Computed properties of KHgTlTe (F-43m)

The starting structure is a calculated one from the Alexandria database (agm001347560).

HSE06: hybrid DFT (VASP), gave the structure
r2SCAN: meta-GGA DFT (VASP), relaxed for itself
PET-MAD-S 1.6: machine-learned potential, relaxed for itself
LAK: meta-GGA DFT (VASP), at the HSE06 geometry

Computing times, on virtual CPUs of a shared Intel Xeon server
Method | k-points | One run
HSE06 (VASP) | 3×3×3 | 3 min on 1 CPU
r2SCAN (VASP) | 6×6×6 | 81 s on 1 CPU
LAK (VASP) | 6×6×6 | 1.8 min on 1 CPU
TASK (VASP) | 6×6×6 | 67 s on 1 CPU
G0W0@r2SCAN (VASP) | 4×4×4 | 12 min on 4 CPUs
PET-MAD-S 1.6 | n/a | under 1 s on 1 CPU
One run is the wall time to compute the 4-atom cell from scratch, at fixed geometry with those k-points, plus any analysis of its bands, orbitals and charges, which differs between methods. Semilocal runs correct the energies, forces and stresses of HSE06 (VASP) for a coarse k-mesh, and a single run's time leaves them out.

Spin-orbit coupling is left out of the properties listed below, though the crystal holds Hg, Te and Tl. The HSE06 k-mesh is coarse, which can put its gap about 0.05 eV off.

Property | Method and value
Band gap (eV) | HSE06 gives 1.73, r2SCAN gives 1.52, LAK gives 1.67
Formation energy (eV/atom) | HSE06 gives −0.529, r2SCAN gives −0.582, PET-MAD-S 1.6 gives −0.586
Volume per atom (Å³) | HSE06 gives 34.79, r2SCAN gives 34.02, PET-MAD-S 1.6 gives 34.13
Bulk modulus (GPa) | PET-MAD-S 1.6 gives 20
Harmonic-mean electron mass (m_e) | r2SCAN gives 0.340, LAK gives 0.379
Harmonic-mean hole mass (m_e) | r2SCAN gives 1.06, LAK gives 1.22
Shear modulus (GPa) | PET-MAD-S 1.6 gives 2

In HSE06 the gap is direct. TASK in the program VASP disagrees on the harmonic-mean hole mass, giving 1.70 m_e.

At 0 K, PBEsol in the program VASP finds no imaginary vibration at the zone centre, though PET-MAD-S 1.6 finds it unstable, with imaginary vibration in a supercell of 32 atoms (down to 29i cm⁻¹).

The crystal is cubic (F-43m). Its primitive cell in POSCAR format:
KHgTlTe
1.0
0 4.1131 4.1131
4.1131 0 4.1131
4.1131 4.1131 0
K Te Hg Tl
1 1 1 1
Direct
0 0 0
0.25 0.25 0.25
0.75 0.75 0.75
0.5 0.5 0.5